Computed properties of YAl2Ga2 (I4/mmm)

This crystal was modelled from YZn2Ga2 (I4/mmm) by replacing Zn by Al.

Method
Structure relaxed by PBEsol in our DFT code. Relaxed separately: the machine-learned potential MACE-MPA-0.

Computing times, on virtual CPUs of a shared AMD EPYC server
Method | k-points | One run
PBEsol (our DFT code) | 10×10×10 | 22 s on 1 CPU
r2SCAN (our DFT code) | 10×10×10 | 57 s on 2 CPUs
HSE06 (our DFT code) | 8×8×8 | 51 s on 4 CPUs
MACE-MPA-0 | n/a | under 1 s on 1 CPU
One run is the wall time to compute the 5-atom cell from scratch, at fixed geometry with those k-points, plus any analysis of its bands, orbitals and charges, which differs between methods.

A machine-learned potential finds that this structure, once disturbed, distorts and gains at least 20 meV per atom. PBEsol: This metal's shear constants change too much with the k-mesh or smearing to give. The plasma energy is the unscreened one, from the bands' slopes on the Fermi surface, which was sampled on a fine grid of its own, and not on the k-mesh. It is not the plasmon's energy, which is shifted by transitions between bands. Among metals that have been measured, Drude fits to optical data mostly come within 10% of such values for simple and noble metals. They are up to about 40% lower for transition metals and their compounds, and lower still for strongly correlated ones. The mean over directions is a root mean square. The product ρλ of resistivity and mean free path follows from the Fermi surface alone, which was sampled on a fine grid of its own, and not on the k-mesh. It assumes one mean free path λ for all electrons, and gives neither ρ nor λ by itself. The smaller it is, the less resistivity a thin film's or wire's surfaces add. As a guide to real films it is rough: among metals that have been measured, fits to resistivity against thickness match it for some, and are larger for most, at times tenfold. The mean over directions is a harmonic one.

Structure
{"space_group": "I4/mmm (No. 139)", "abc_angstrom": [4.293, 4.293, 10.554], "angles": [90, 90, 90], "sites": [["Al", "4e", 0, 0, 0.3832], ["Ga", "4d", 0, 0.5, 0.25], ["Y", "2a", 0, 0, 0]]}

Stability
At 0 K, PBEsol finds it unstable against strain, though PBEsol in the program VASP finds no imaginary vibration at the zone centre.

Properties
Property | PBEsol | MACE-MPA-0
Formation energy (eV/atom) | −0.276 | −0.279
Volume per atom (Å³) | 19.45 | 19.54
Drude plasma energy (mean over directions), in eV | 5.86 | n/a
Resistivity times mean free path, ρλ (mean over directions), in 10⁻¹⁶ Ω m² | 10.5 | n/a

It has no band gap in PBEsol. It has none in HSE06 either.